Monoclinic HfTiMo2Si4 from first principles

The starting structure is that of TiMoC2 (R-3m), with half of the Ti replaced by Hf and C replaced by Si in one ordered arrangement.

How was it computed?
We optimised the atoms and lattice with plane-wave r2SCAN in our DFT code, keeping the symmetry. For comparison we relaxed it with PBEsol (our DFT code) and the machine-learned potential PET-OMat-S.

Computing times, on virtual CPUs of a shared Intel Xeon (Granite Rapids) server
Method | k-points | One run
r2SCAN (our DFT code) | 10×10×8 | 1.8 min on 4 CPUs
r2SCAN (VASP) | 10×10×8 | not given
PBEsol (our DFT code) | 10×10×8 | 91 s on 4 CPUs
PET-OMat-S | n/a | under 1 s on 1 CPU
One run is the wall time to compute the 8-atom cell from scratch, at fixed geometry with those k-points, plus any analysis of its bands, orbitals and charges, which differs between methods.

The density of states is a broadened average over interpolated bands, and can be 20% or more from the value at the Fermi level itself.

What does the calculation predict?
Method | Formation energy (eV/atom) | Volume per atom (Å³) | Bulk modulus (GPa) | Density of states at E_F (states/eV per atom)
r2SCAN | −0.386 | 15.30 | n/a | 0.23
PBEsol | −0.451 | 15.07 | n/a | 0.30
PET-OMat-S | −0.358 | 15.54 | 158 | n/a

It has no band gap in r2SCAN, and the states at the Fermi level are mainly Mo d and Ti d.

What is known of its stability?
At 0 K, PET-OMat-S finds it unstable, with imaginary vibration in a supercell of 64 atoms (down to 28i cm⁻¹).

Where are the atoms?
{"space_group": "C2/m (No. 12)", "abc_angstrom": [12.735, 4.074, 4.761], "angles": [90, 97.57, 90], "sites": [["Si", "4i", 0.1503, 0, 0.706], ["Si", "4i", 0.6243, 0, 0.0278], ["Ti", "2a", 0, 0, 0], ["Mo", "4i", 0.2173, 0, 0.2389], ["Hf", "2d", 0, 0.5, 0.5]]}